Relaxed structures: Ni6GaBi

Biaxial strain was applied to Ni6GaBi in the (010) plane. Positive strain is tensile. Indices refer to the conventional cell of the ordered crystal (Pmm2). The atoms and the rest of the lattice relaxed, so that the only stress is the imposed one.

Ni6GaBi (Pmm2), +1.5% biaxial strain in the (010) plane, relaxed in PBE (GPAW):
{"group": "Pmm2", "cell": {"a": 4.292, "b": 5.274, "c": 4.575}, "sites": [["Bi", "1d", 0.5, 0.5, 0.3275], ["Ga", "1a", 0, 0, 0.6678], ["Ni", "1b", 0, 0.5, 0.705], ["Ni", "1c", 0.5, 0, 0.3212], ["Ni", "2g", 0, 0.2337, 0.1614], ["Ni", "2h", 0.5, 0.2379, 0.8279]]}

Ni6GaBi (Pmm2), +3% biaxial strain in the (010) plane, relaxed in PBE (GPAW):
{"group": "Pmm2", "cell": {"a": 4.355, "b": 5.209, "c": 4.642}, "sites": [["Bi", "1d", 0.5, 0.5, 0.3295], ["Ga", "1a", 0, 0, 0.6671], ["Ni", "1b", 0, 0.5, 0.7054], ["Ni", "1c", 0.5, 0, 0.3212], ["Ni", "2g", 0, 0.2353, 0.1591], ["Ni", "2h", 0.5, 0.2393, 0.8293]]}

Ni6GaBi (Pmm2), +4.5% biaxial strain in the (010) plane, relaxed in PBE (GPAW):
{"group": "Pmm2", "cell": {"a": 4.419, "b": 5.155, "c": 4.71}, "sites": [["Bi", "1d", 0.5, 0.5, 0.3312], ["Ga", "1a", 0, 0, 0.667], ["Ni", "1b", 0, 0.5, 0.7068], ["Ni", "1c", 0.5, 0, 0.3202], ["Ni", "2g", 0, 0.2366, 0.1571], ["Ni", "2h", 0.5, 0.2406, 0.8304]]}

Ni6GaBi (Pmm2), +4.5% biaxial strain in the (010) plane, other dimensions held, relaxed in PBE (GPAW):
{"group": "Pmm2", "cell": {"a": 4.419, "b": 5.353, "c": 4.71}, "sites": [["Bi", "1d", 0.5, 0.5, 0.3278], ["Ga", "1a", 0, 0, 0.668], ["Ni", "1b", 0, 0.5, 0.7119], ["Ni", "1c", 0.5, 0, 0.3196], ["Ni", "2g", 0, 0.2322, 0.1581], ["Ni", "2h", 0.5, 0.2376, 0.8283]]}
